Relaxed structures from a DFT study of interstitial Ti in MoSi2 (P6222)

They can include metastable forms and reference structures, such as a clean host or a free molecule. Learned potentials proposed many of the starting structures, and made any amorphous part.

A periodic cell (Mo24Si48Ti), relaxed in r2SCAN:
73
Lattice="0 -7.9397 -6.5772 0 -7.9397 6.5772 -9.1679 0 -6.5772" pbc="T T T"
Si -8.023 -8.604 -10.958
Mo -8.054 -9.963 -8.782
Si -5.691 -8.602 -8.772
Si -8.067 -7.321 -8.771
Mo -5.738 -5.951 -8.77
Si -8.002 -4.616 -8.747
Si -6.852 -13.243 -6.553
Si -6.884 -10.65 -6.606
Si -4.601 -9.25 -6.604
Mo -6.88 -7.977 -6.617
Si -9.162 -6.679 -6.589
Si -4.598 -6.666 -6.597
Si -6.884 -5.256 -6.598
Mo -4.598 -3.977 -6.559
Mo -9.165 -3.927 -6.576
Si -6.851 -2.656 -6.556
Mo -2.376 -7.914 -6.522
Si -9.134 -1.238 -6.528
Si -8.072 -8.757 -4.582
Si -5.685 -7.304 -4.456
Mo -7.985 -5.968 -4.482
Si -5.687 -15.233 -4.352
Si -5.74 -12.576 -4.388
Si -7.987 -11.293 -4.365
Si -3.434 -11.244 -4.439
Mo -5.732 -9.949 -4.416
Mo -1.148 -9.921 -4.396
Si -3.507 -8.624 -4.397
Mo -3.442 -5.955 -4.36
Si -5.734 -4.631 -4.378
Si -7.987 -3.339 -4.39
Si -3.438 -3.328 -4.362
Mo -8.051 -13.88 -4.331
Mo -5.689 -2.044 -4.306
Si -1.194 -4.536 -4.242
Si -1.297 -7.463 -4.091
Si -7.507 -7.582 -2.743
Mo -1.298 -13.771 -2.369
Si -3.493 -12.529 -2.314
Si -3.449 -15.185 -2.201
Si -5.777 -11.282 -2.199
Si -1.2 -11.275 -2.245
Mo -7.996 -9.925 -2.223
Mo -3.441 -9.945 -2.207
Si -3.461 -7.294 -2.171
Mo -5.718 -5.992 -2.209
Si -8.053 -4.678 -2.214
Si -3.413 -4.611 -2.18
Si -5.79 -3.369 -2.186
Mo -3.401 -1.964 -2.187
Si -5.579 -8.716 -2.08
Si -1.141 -8.694 -2.096
Mo -1.161 -5.96 -2.136
Si -1.159 -3.253 -2.136
Ti -8.636 -6.882 -0.977
Si -2.506 -13.16 -0.216
Mo -0.033 -11.941 0.03
Si -2.29 -10.624 0.005
Si -0.036 -9.308 -0.043
Mo -2.274 -7.973 0.023
Si -4.564 -6.702 0.011
Si -2.314 -5.251 -0.012
Mo -4.604 -3.97 -0.021
Si -2.277 -2.631 -0.011
Si -4.537 -9.3 0.081
Mo -6.693 -8.07 0.123
Si -0.735 -14.198 0.737
Mo -3.485 -5.937 2.122
Si -1.186 -4.587 2.121
Mo -1.139 -9.933 2.187
Si -3.446 -8.58 2.218
Si -1.126 -7.278 2.174
Si -1.12 -8.513 4.373

A periodic cell (Mo24Si48Ti), relaxed in r2SCAN:
73
Lattice="0 -7.9397 -6.5772 0 -7.9397 6.5772 -9.1679 0 -6.5772" pbc="T T T"
Si -8.072 -8.608 -10.945
Mo -8.052 -9.924 -8.743
Si -5.74 -8.611 -8.748
Si -8.086 -7.311 -8.742
Mo -5.742 -5.975 -8.733
Si -8.014 -4.662 -8.708
Si -6.869 -10.66 -6.597
Mo -6.88 -7.963 -6.587
Si -6.907 -5.269 -6.551
Mo -4.618 -3.982 -6.55
Si -6.888 -2.672 -6.563
Si -6.872 -13.19 -6.488
Mo -4.6 -11.914 -6.524
Si -4.612 -9.259 -6.539
Si -4.62 -6.655 -6.517
Mo -2.345 -7.939 -6.435
Si -7.887 -9.101 -4.732
Si -3.414 -11.261 -4.359
Mo -5.695 -9.973 -4.363
Mo -1.158 -9.926 -4.354
Mo -3.486 -5.962 -4.35
Mo -8.028 -5.882 -4.399
Si -5.777 -4.629 -4.367
Si -1.22 -4.642 -4.362
Si -3.469 -3.362 -4.374
Si -8.019 -3.298 -4.391
Mo -5.759 -1.996 -4.373
Si -5.712 -15.242 -4.332
Mo -8.052 -13.919 -4.338
Si -5.746 -12.577 -4.327
Si -8.053 -11.421 -4.33
Si -3.511 -8.588 -4.325
Si -5.786 -7.303 -4.334
Si -1.158 -7.308 -4.313
Si -8.809 -7.937 -3.208
Si -3.448 -12.555 -2.155
Si -5.774 -11.284 -2.153
Si -1.211 -11.258 -2.164
Mo -8.007 -10.037 -2.188
Mo -3.461 -9.929 -2.157
Si -5.755 -8.598 -2.154
Si -1.165 -8.592 -2.187
Si -3.493 -7.301 -2.155
Mo -1.172 -5.973 -2.169
Si -3.432 -4.646 -2.156
Si -8.052 -4.491 -2.209
Si -1.173 -3.352 -2.167
Si -5.765 -3.343 -2.193
Mo -3.592 -2.083 -2.17
Si -3.501 -15.174 -2.119
Mo -1.222 -13.82 -2.14
Mo -5.683 -5.949 -2.139
Si -7.886 -6.781 -1.724
Si -0.097 -9.254 -0.066
Si -2.351 -13.211 0.04
Mo -0.009 -11.945 0.03
Si -2.329 -10.653 0.015
Si -4.599 -9.239 0.034
Mo -2.306 -7.94 0.023
Si -4.571 -6.652 0.041
Si -2.313 -5.25 0.018
Mo -0.022 -3.993 0.036
Si -2.282 -2.638 0.008
Si -0.028 -1.327 -0.015
Si -0.115 -14.602 0.125
Mo -6.826 -7.931 0.106
Si -0.011 -6.652 0.051
Mo -1.193 -9.998 2.128
Si -1.359 -7.204 2.166
Mo -3.481 -5.936 2.21
Si -1.174 -4.595 2.219
Si -3.453 -8.617 2.257
Ti -1.479 -8.755 4.437

A periodic cell (Mo24Si48Ti, charge +1, atomic moments summing to 0.8 μB), relaxed in r2SCAN:
73
Lattice="0 -7.9397 -6.5772 0 -7.9397 6.5772 -9.1679 0 -6.5772" pbc="T T T"
Si -7.96 -8.606 -10.871
Mo -8 -9.964 -8.773
Si -5.722 -8.621 -8.778
Mo -5.759 -5.974 -8.763
Si -8.054 -7.341 -8.742
Si -8.007 -4.68 -8.725
Mo -9.137 -11.958 -6.669
Si -9.156 -14.616 -6.631
Si -6.888 -13.25 -6.597
Si -6.885 -10.654 -6.567
Si -4.646 -9.26 -6.589
Si -9.148 -9.233 -6.629
Mo -6.858 -7.961 -6.568
Mo -2.26 -8.028 -6.59
Si -9.132 -6.658 -6.596
Si -4.593 -6.692 -6.559
Si -6.875 -5.289 -6.556
Mo -4.579 -4.006 -6.563
Si -6.84 -2.695 -6.57
Mo -4.626 -11.963 -6.529
Si -9.042 -1.233 -6.37
Si -1.121 -5.058 -4.804
Si -5.703 -15.244 -4.39
Mo -8.03 -13.939 -4.407
Si -5.827 -12.586 -4.377
Si -8.113 -11.28 -4.383
Mo -5.763 -9.949 -4.375
Si -8.04 -8.598 -4.411
Si -3.482 -8.641 -4.375
Si -5.71 -7.32 -4.374
Mo -8.009 -5.97 -4.393
Mo -3.406 -6.014 -4.419
Si -5.716 -4.636 -4.374
Si -7.985 -3.346 -4.383
Si -3.352 -3.329 -4.38
Mo -5.72 -2.011 -4.401
Mo -1.157 -9.97 -4.339
Si -1.137 -7.439 -4.336
Si -3.549 -11.344 -4.248
Ti -1.175 -3.838 -2.956
Si -3.516 -15.253 -2.192
Mo -1.163 -13.907 -2.219
Si -3.46 -12.602 -2.186
Si -5.79 -11.286 -2.183
Si -1.196 -11.292 -2.193
Mo -3.469 -9.965 -2.177
Mo -8.037 -9.933 -2.165
Si -1.139 -8.672 -2.159
Si -5.714 -8.62 -2.187
Si -8.017 -7.308 -2.217
Si -3.462 -7.341 -2.18
Mo -5.711 -5.974 -2.203
Si -7.971 -4.642 -2.217
Si -5.734 -3.339 -2.187
Mo -3.474 -1.965 -2.169
Mo -1.157 -6.194 -2.141
Si -3.442 -4.677 -2.142
Si -1.183 -2.309 -1.318
Si -2.394 -13.3 -0.128
Si -2.285 -10.64 -0.016
Si -4.583 -9.256 0.002
Mo -6.87 -7.956 0.007
Mo -2.32 -7.964 0.007
Si -4.568 -6.671 0.002
Si -2.3 -5.305 -0.03
Mo -0.008 -3.967 0.046
Si -2.558 -2.735 0.325
Mo -1.13 -9.826 2.046
Si -1.134 -7.207 2.059
Si -3.448 -8.609 2.175
Mo -3.457 -5.973 2.202
Si -1.189 -4.628 2.196
Si -1.158 -8.367 4.109

A periodic cell (Mo24Si48Ti, charge +2), relaxed in HSE06:
73
Lattice="0 -7.9397 -6.5772 0 -7.9397 6.5772 -9.1679 0 -6.5772" pbc="T T T"
Si -8.034 -8.599 -10.96
Mo -8.058 -9.968 -8.778
Si -5.703 -8.608 -8.775
Si -8.063 -7.316 -8.768
Mo -5.74 -5.962 -8.768
Si -8.003 -4.623 -8.751
Si -6.852 -13.233 -6.552
Si -6.875 -10.645 -6.604
Si -4.592 -9.254 -6.607
Mo -6.873 -7.972 -6.617
Mo -2.309 -7.908 -6.567
Si -9.162 -6.668 -6.584
Si -4.597 -6.662 -6.604
Si -6.889 -5.265 -6.591
Mo -4.604 -3.968 -6.568
Si -6.852 -2.675 -6.547
Si -9.136 -1.293 -6.532
Si -8.074 -8.748 -4.582
Si -5.677 -7.299 -4.455
Mo -7.998 -5.962 -4.459
Si -5.698 -15.246 -4.366
Si -5.741 -12.579 -4.388
Si -7.984 -11.289 -4.366
Si -3.438 -11.25 -4.434
Mo -5.732 -9.941 -4.413
Mo -1.166 -9.92 -4.396
Si -3.5 -8.617 -4.404
Mo -3.429 -5.958 -4.375
Si -5.741 -4.63 -4.38
Si -7.997 -3.332 -4.39
Si -3.442 -3.323 -4.364
Mo -8.043 -13.885 -4.34
Mo -5.703 -2.039 -4.314
Si -1.189 -4.526 -4.235
Si -1.272 -7.463 -4.109
Si -7.512 -7.58 -2.727
Mo -1.307 -13.814 -2.304
Si -3.512 -12.53 -2.309
Si -3.484 -15.217 -2.231
Si -5.782 -11.283 -2.2
Si -1.201 -11.277 -2.238
Mo -7.995 -9.916 -2.209
Mo -3.435 -9.943 -2.204
Si -3.449 -7.292 -2.17
Mo -5.729 -5.995 -2.197
Si -8.042 -4.641 -2.214
Si -3.415 -4.618 -2.181
Si -5.774 -3.358 -2.188
Mo -3.403 -1.972 -2.183
Si -5.564 -8.704 -2.091
Si -1.14 -8.686 -2.1
Mo -1.163 -5.96 -2.14
Si -1.16 -3.256 -2.132
Ti -8.643 -6.897 -0.965
Si -2.509 -13.113 -0.194
Mo -0.021 -11.928 0.016
Si -2.287 -10.607 0.011
Si -0.033 -9.304 -0.042
Mo -2.276 -7.974 0.016
Si -4.56 -6.691 0.016
Si -2.313 -5.259 -0.008
Mo -4.603 -3.978 -0.023
Mo 0.001 -3.935 -0.002
Si -2.283 -2.647 -0.003
Si -4.539 -9.301 0.073
Mo -6.71 -8.072 0.081
Si -0.728 -14.155 0.724
Mo -3.483 -5.947 2.135
Si -1.189 -4.609 2.141
Mo -1.134 -9.934 2.197
Si -3.448 -8.593 2.208
Si -1.131 -7.276 2.181
Si -1.118 -8.517 4.364

A periodic cell (Mo24Si48Ti, charge +1, net moment 1 μB), relaxed in HSE06:
73
Lattice="0 -7.9397 -6.5772 0 -7.9397 6.5772 -9.1679 0 -6.5772" pbc="T T T"
Si -8.029 -8.604 -10.957
Mo -8.063 -9.97 -8.779
Si -5.698 -8.608 -8.774
Si -8.066 -7.32 -8.771
Mo -5.739 -5.957 -8.769
Si -8.004 -4.617 -8.749
Si -6.85 -13.24 -6.556
Si -6.879 -10.647 -6.606
Si -4.595 -9.253 -6.607
Mo -6.874 -7.974 -6.619
Mo -2.342 -7.898 -6.556
Si -9.164 -6.671 -6.589
Si -4.599 -6.661 -6.603
Si -6.887 -5.26 -6.594
Mo -4.602 -3.97 -6.565
Mo -9.167 -3.929 -6.577
Si -6.854 -2.667 -6.542
Si -9.136 -1.255 -6.527
Si -8.075 -8.746 -4.582
Si -5.68 -7.3 -4.46
Mo -7.994 -5.957 -4.478
Si -5.692 -15.242 -4.357
Si -5.741 -12.577 -4.389
Si -7.985 -11.288 -4.364
Si -3.438 -11.247 -4.438
Mo -5.735 -9.942 -4.413
Mo -1.164 -9.919 -4.396
Si -3.503 -8.619 -4.403
Mo -3.434 -5.958 -4.367
Si -5.736 -4.629 -4.379
Si -7.995 -3.338 -4.385
Si -3.44 -3.326 -4.363
Mo -8.043 -13.879 -4.333
Mo -5.691 -2.047 -4.306
Si -1.19 -4.534 -4.244
Si -1.284 -7.457 -4.106
Si -7.504 -7.568 -2.737
Mo -1.309 -13.801 -2.324
Si -3.505 -12.534 -2.31
Si -3.472 -15.202 -2.223
Si -5.78 -11.281 -2.199
Si -1.197 -11.279 -2.241
Mo -7.993 -9.907 -2.209
Mo -3.438 -9.944 -2.205
Si -3.455 -7.29 -2.171
Mo -5.72 -5.99 -2.212
Si -8.05 -4.682 -2.211
Si -3.415 -4.613 -2.182
Si -5.787 -3.367 -2.187
Mo -3.399 -1.968 -2.185
Si -5.57 -8.703 -2.078
Si -1.141 -8.688 -2.1
Mo -1.163 -5.958 -2.138
Si -1.159 -3.255 -2.136
Ti -8.623 -6.909 -0.964
Si -2.505 -13.131 -0.198
Mo -0.022 -11.936 0.02
Si -2.286 -10.616 0.01
Si -0.035 -9.308 -0.042
Mo -2.277 -7.978 0.019
Si -4.566 -6.699 0.013
Si -2.314 -5.254 -0.011
Mo -4.605 -3.973 -0.024
Si -2.279 -2.636 -0.008
Si -4.538 -9.303 0.08
Mo -6.707 -8.083 0.115
Si -0.713 -14.181 0.718
Mo -3.485 -5.943 2.126
Si -1.193 -4.6 2.136
Mo -1.136 -9.932 2.193
Si -3.446 -8.589 2.213
Si -1.127 -7.276 2.179
Si -1.123 -8.517 4.37

A periodic cell (Mo24Si48Ti), relaxed in HSE06:
73
Lattice="0 -7.9397 -6.5772 0 -7.9397 6.5772 -9.1679 0 -6.5772" pbc="T T T"
Si -8.077 -8.597 -10.963
Mo -8.042 -9.914 -8.803
Si -8.05 -7.282 -8.771
Mo -5.752 -5.975 -8.75
Si -5.702 -8.642 -8.711
Si -8.041 -4.603 -8.742
Si -7.07 -13.133 -6.73
Si -9.166 -14.604 -6.563
Si -6.871 -10.563 -6.603
Si -9.155 -9.242 -6.589
Si -4.58 -9.218 -6.597
Mo -6.876 -7.935 -6.577
Mo -2.285 -7.933 -6.556
Si -4.573 -6.644 -6.576
Si -6.892 -5.278 -6.59
Mo -9.166 -3.969 -6.569
Mo -4.571 -3.981 -6.556
Si -6.919 -2.658 -6.529
Ti -5.22 -13.58 -5.47
Mo -8.059 -13.869 -4.39
Si -3.529 -11.378 -4.422
Si -8.136 -11.149 -4.436
Mo -5.768 -9.87 -4.384
Mo -1.148 -9.924 -4.398
Si -8.034 -8.562 -4.375
Si -3.462 -8.646 -4.436
Si -5.719 -7.272 -4.39
Si -1.13 -7.284 -4.381
Mo -8.015 -5.953 -4.407
Mo -3.433 -5.947 -4.399
Si -5.748 -4.64 -4.395
Si -1.157 -4.619 -4.383
Si -8.027 -3.324 -4.391
Si -3.404 -3.318 -4.373
Mo -5.732 -2.03 -4.37
Si -5.753 -15.424 -4.228
Si -6.129 -12.246 -3.941
Si -3.316 -7.34 -2.367
Si -8.06 -4.607 -2.256
Si -3.394 -12.578 -2.18
Si -1.188 -11.267 -2.223
Mo -3.451 -9.956 -2.232
Mo -8.019 -9.907 -2.168
Si -5.723 -8.582 -2.216
Si -1.093 -8.616 -2.199
Si -8.039 -7.276 -2.171
Mo -5.766 -5.965 -2.209
Mo -1.152 -5.955 -2.187
Si -3.398 -4.605 -2.21
Si -5.814 -3.319 -2.239
Si -1.176 -3.306 -2.173
Mo -3.38 -1.941 -2.236
Si -3.446 -15.287 -2.148
Mo -1.069 -13.897 -2.135
Si -5.71 -11.111 -2.012
Si -4.485 -7.087 -0.414
Mo -4.574 -3.766 -0.203
Si -2.287 -13.212 -0.006
Mo -0.026 -11.865 -0.015
Si -2.268 -10.613 -0.013
Mo -6.863 -7.973 0.038
Mo -2.262 -8.006 -0.025
Si -0.007 -6.636 0.002
Si -2.43 -5.296 0.024
Si -2.298 -2.671 0.011
Si -0.013 -1.3 -0.01
Si -4.561 -9.387 0.053
Mo -1.127 -9.929 2.182
Si -3.409 -8.599 2.208
Si -1.087 -7.3 2.217
Si -1.165 -4.644 2.174
Mo -3.25 -6.053 2.375
Si -1.121 -8.588 4.391

A periodic cell (Mo24Si48Ti, charge +4), relaxed in HSE06:
73
Lattice="0 -7.9397 -6.5772 0 -7.9397 6.5772 -9.1679 0 -6.5772" pbc="T T T"
Si -8.079 -8.592 -11.007
Si -4.538 -7.905 -9.792
Mo -8.08 -9.941 -8.785
Si -8.029 -7.273 -8.813
Si -8.052 -4.579 -8.784
Mo -5.723 -5.913 -8.75
Si -5.95 -8.926 -8.494
Si -6.897 -13.216 -6.641
Si -6.91 -10.645 -6.567
Mo -6.916 -7.924 -6.555
Mo -2.303 -7.944 -6.55
Si -6.929 -5.236 -6.611
Si -6.919 -2.651 -6.62
Si -4.569 -9.253 -6.528
Si -4.678 -6.601 -6.497
Ti -6.009 -15.004 -4.743
Mo -8.126 -13.849 -4.416
Si -5.776 -12.489 -4.362
Si -8.035 -11.243 -4.405
Si -3.433 -11.235 -4.444
Mo -5.751 -9.922 -4.411
Mo -1.16 -9.915 -4.413
Si -8.095 -8.579 -4.415
Si -3.471 -8.577 -4.386
Si -5.765 -7.29 -4.391
Si -1.157 -7.275 -4.406
Mo -8.072 -5.93 -4.422
Mo -3.47 -5.945 -4.405
Si -5.795 -4.624 -4.437
Si -1.192 -4.601 -4.386
Si -3.449 -3.384 -4.398
Si -8.042 -3.312 -4.426
Mo -5.741 -1.953 -4.427
Si -5.732 -8.582 -2.27
Si -8.125 -7.279 -2.275
Mo -5.768 -5.944 -2.262
Mo -1.153 -13.848 -2.213
Si -3.453 -12.426 -2.249
Si -5.8 -11.232 -2.198
Si -1.198 -11.238 -2.23
Mo -8.08 -9.918 -2.243
Mo -3.47 -9.907 -2.239
Si -1.131 -8.571 -2.241
Si -3.482 -7.279 -2.249
Mo -1.168 -5.93 -2.22
Si -8.032 -4.614 -2.229
Si -3.437 -4.615 -2.21
Si -5.789 -3.402 -2.24
Si -1.197 -3.307 -2.218
Mo -3.496 -2.006 -2.208
Si -3.279 -14.776 -1.832
Mo -6.956 -7.93 -0.177
Si -2.313 -10.607 -0.065
Si -4.675 -9.215 -0.101
Mo -2.285 -7.922 -0.089
Si -4.53 -6.581 -0.133
Si -0.051 -1.291 -0.052
Si -0.048 -14.565 -0.048
Si -2.317 -13.152 0.031
Mo -4.615 -11.873 -0.008
Mo -0.026 -11.906 -0.023
Si -0.036 -9.227 -0.036
Si -0.011 -6.621 -0.044
Si -2.312 -5.249 -0.031
Mo -4.62 -3.965 -0.031
Mo -0.024 -3.942 -0.032
Si -2.302 -2.668 -0.035
Si -3.319 -8.877 1.844
Mo -1.175 -9.918 2.142
Si -1.187 -4.597 2.145
Si -1.175 -7.262 2.15
Mo -3.45 -5.941 2.154
Si -1.198 -8.576 4.347

A periodic cell (Mo24Si48Ti, charge +3, net moment 1 μB), relaxed in HSE06:
73
Lattice="0 -7.9397 -6.5772 0 -7.9397 6.5772 -9.1679 0 -6.5772" pbc="T T T"
Si -8.107 -8.551 -11.016
Si -6.317 -8.463 -9.206
Mo -8.099 -9.924 -8.774
Mo -5.765 -5.94 -8.82
Si -8 -4.57 -8.771
Si -8.207 -7.178 -8.713
Si -4.757 -8.105 -7.797
Si -9.146 -14.541 -6.557
Si -6.888 -13.16 -6.566
Si -6.861 -10.546 -6.577
Mo -6.928 -7.902 -6.577
Si -6.888 -5.234 -6.577
Mo -9.146 -3.95 -6.559
Si -6.879 -2.641 -6.57
Si -9.166 -1.273 -6.572
Mo -4.577 -11.892 -6.53
Mo -2.264 -7.923 -6.538
Ti -4.54 -6.345 -6.333
Si -4.321 -9.511 -6.205
Si -5.685 -15.119 -4.495
Mo -8.052 -13.851 -4.38
Si -5.784 -12.511 -4.363
Si -8.017 -11.207 -4.383
Mo -1.148 -9.892 -4.378
Si -8.032 -8.557 -4.364
Si -1.142 -4.573 -4.351
Si -8.011 -3.308 -4.383
Mo -5.743 -1.975 -4.419
Si -3.396 -11.252 -4.318
Mo -5.754 -9.91 -4.325
Si -3.42 -8.477 -4.284
Si -5.782 -7.259 -4.309
Si -1.123 -7.233 -4.344
Mo -8.029 -5.912 -4.342
Si -5.738 -4.613 -4.35
Si -3.392 -3.252 -4.338
Mo -3.395 -5.872 -4.242
Si -3.148 -15.108 -2.363
Mo -1.119 -13.844 -2.184
Si -5.773 -11.214 -2.17
Si -1.202 -11.229 -2.173
Mo -8.028 -9.887 -2.162
Mo -3.442 -9.888 -2.178
Si -1.161 -8.575 -2.164
Si -5.71 -8.546 -2.16
Si -8.037 -7.246 -2.169
Mo -5.717 -5.901 -2.152
Si -7.973 -4.568 -2.173
Si -1.145 -3.28 -2.187
Si -5.735 -3.244 -2.174
Mo -3.38 -1.951 -2.163
Si -3.444 -12.552 -2.142
Si -3.461 -7.249 -2.131
Mo -1.148 -5.908 -2.147
Si -3.401 -4.551 -2.137
Si -2.251 -13.156 0.044
Mo -0.002 -11.87 0.018
Mo -4.576 -11.795 0.027
Si -2.275 -10.558 0.024
Si -4.589 -9.185 -0.004
Si -0.018 -9.205 0.028
Mo -6.878 -7.892 0.012
Mo -2.294 -7.903 0.031
Si -4.553 -6.603 -0.014
Si -2.284 -5.241 0.028
Si -2.192 -2.697 0.007
Si -0.006 -6.598 0.059
Mo -1.132 -9.878 2.213
Si -3.455 -8.587 2.187
Si -1.109 -7.26 2.199
Mo -3.435 -5.909 2.177
Si -1.142 -4.575 2.213
Si -1.063 -8.577 4.41

A periodic cell (Mo24Si48Ti, charge +2), relaxed in DD-RSH-CAM:
73
Lattice="0 -7.9397 -6.5772 0 -7.9397 6.5772 -9.1679 0 -6.5772" pbc="T T T"
Si -8.034 -8.598 -10.961
Mo -8.056 -9.967 -8.779
Si -5.705 -8.609 -8.775
Si -8.062 -7.315 -8.768
Mo -5.742 -5.963 -8.769
Si -8.005 -4.624 -8.751
Si -6.851 -13.234 -6.551
Si -6.875 -10.643 -6.604
Si -4.593 -9.255 -6.606
Mo -6.873 -7.971 -6.616
Mo -2.309 -7.911 -6.566
Si -9.162 -6.666 -6.585
Si -4.596 -6.661 -6.604
Si -6.889 -5.267 -6.591
Mo -4.606 -3.967 -6.566
Si -6.853 -2.674 -6.55
Si -9.137 -1.293 -6.534
Si -8.075 -8.751 -4.584
Si -5.678 -7.298 -4.455
Mo -8 -5.96 -4.461
Si -5.699 -15.244 -4.365
Si -5.739 -12.579 -4.387
Si -7.986 -11.29 -4.366
Si -3.438 -11.249 -4.433
Mo -5.733 -9.942 -4.414
Mo -1.164 -9.923 -4.396
Si -3.5 -8.619 -4.404
Mo -3.429 -5.958 -4.378
Si -5.741 -4.631 -4.38
Si -7.997 -3.331 -4.39
Si -3.444 -3.322 -4.364
Mo -8.04 -13.885 -4.34
Mo -5.704 -2.037 -4.318
Si -1.189 -4.525 -4.234
Si -1.275 -7.466 -4.105
Si -7.51 -7.581 -2.731
Mo -1.307 -13.814 -2.305
Si -3.514 -12.531 -2.309
Si -3.483 -15.217 -2.228
Si -5.783 -11.282 -2.2
Si -1.199 -11.277 -2.235
Mo -7.997 -9.918 -2.209
Mo -3.434 -9.943 -2.204
Si -3.446 -7.291 -2.171
Mo -5.726 -5.992 -2.196
Si -8.042 -4.641 -2.214
Si -3.415 -4.618 -2.182
Si -5.772 -3.357 -2.188
Mo -3.405 -1.971 -2.183
Si -5.563 -8.706 -2.092
Si -1.141 -8.689 -2.099
Mo -1.162 -5.959 -2.14
Si -1.16 -3.254 -2.132
Ti -8.643 -6.893 -0.965
Si -2.512 -13.113 -0.194
Mo -0.02 -11.926 0.018
Si -2.287 -10.605 0.011
Si -0.034 -9.305 -0.042
Mo -2.276 -7.973 0.018
Si -4.559 -6.689 0.015
Si -2.312 -5.261 -0.009
Mo -4.602 -3.978 -0.021
Mo 0.001 -3.936 -0.001
Si -2.283 -2.646 -0.003
Si -4.538 -9.301 0.072
Mo -6.71 -8.069 0.082
Si -0.73 -14.154 0.729
Mo -3.481 -5.948 2.136
Si -1.186 -4.61 2.141
Mo -1.136 -9.933 2.196
Si -3.447 -8.593 2.209
Si -1.131 -7.276 2.181
Si -1.117 -8.519 4.365

A periodic cell (Mo24Si48Ti, charge +1, net moment 1 μB), relaxed in DD-RSH-CAM:
73
Lattice="0 -7.9397 -6.5772 0 -7.9397 6.5772 -9.1679 0 -6.5772" pbc="T T T"
Si -8.029 -8.603 -10.957
Mo -8.06 -9.968 -8.78
Si -5.7 -8.608 -8.774
Si -8.065 -7.319 -8.771
Mo -5.74 -5.957 -8.77
Si -8.006 -4.619 -8.749
Si -6.85 -13.24 -6.554
Si -6.879 -10.646 -6.605
Si -4.596 -9.254 -6.606
Mo -6.875 -7.973 -6.619
Mo -2.341 -7.903 -6.555
Si -9.164 -6.67 -6.589
Si -4.599 -6.661 -6.603
Si -6.888 -5.262 -6.595
Mo -4.604 -3.97 -6.563
Mo -9.166 -3.929 -6.576
Si -6.855 -2.666 -6.546
Si -9.136 -1.257 -6.528
Si -8.076 -8.75 -4.585
Si -5.68 -7.3 -4.46
Mo -7.996 -5.957 -4.479
Si -5.694 -15.24 -4.357
Si -5.739 -12.577 -4.388
Si -7.988 -11.289 -4.364
Si -3.438 -11.246 -4.437
Mo -5.735 -9.943 -4.414
Mo -1.161 -9.923 -4.396
Si -3.502 -8.621 -4.403
Mo -3.434 -5.958 -4.37
Si -5.736 -4.631 -4.378
Si -7.996 -3.336 -4.385
Si -3.443 -3.325 -4.363
Mo -8.041 -13.879 -4.334
Mo -5.694 -2.045 -4.311
Si -1.19 -4.532 -4.242
Si -1.286 -7.461 -4.102
Si -7.502 -7.571 -2.742
Mo -1.307 -13.799 -2.324
Si -3.507 -12.533 -2.309
Si -3.471 -15.202 -2.221
Si -5.781 -11.28 -2.199
Si -1.196 -11.279 -2.239
Mo -7.995 -9.911 -2.21
Mo -3.438 -9.945 -2.206
Si -3.452 -7.29 -2.171
Mo -5.718 -5.988 -2.209
Si -8.05 -4.678 -2.212
Si -3.415 -4.614 -2.182
Si -5.784 -3.365 -2.187
Mo -3.4 -1.968 -2.185
Si -5.568 -8.706 -2.08
Si -1.142 -8.69 -2.098
Mo -1.163 -5.958 -2.138
Si -1.159 -3.253 -2.136
Ti -8.624 -6.903 -0.967
Si -2.508 -13.131 -0.197
Mo -0.021 -11.936 0.022
Si -2.287 -10.614 0.009
Si -0.036 -9.31 -0.043
Mo -2.276 -7.976 0.022
Si -4.564 -6.696 0.012
Si -2.314 -5.256 -0.011
Mo -4.604 -3.973 -0.022
Si -2.279 -2.635 -0.008
Si -4.538 -9.304 0.079
Mo -6.707 -8.078 0.113
Si -0.717 -14.18 0.724
Mo -3.483 -5.943 2.128
Si -1.189 -4.601 2.135
Mo -1.139 -9.931 2.191
Si -3.445 -8.589 2.213
Si -1.128 -7.275 2.18
Si -1.122 -8.518 4.37
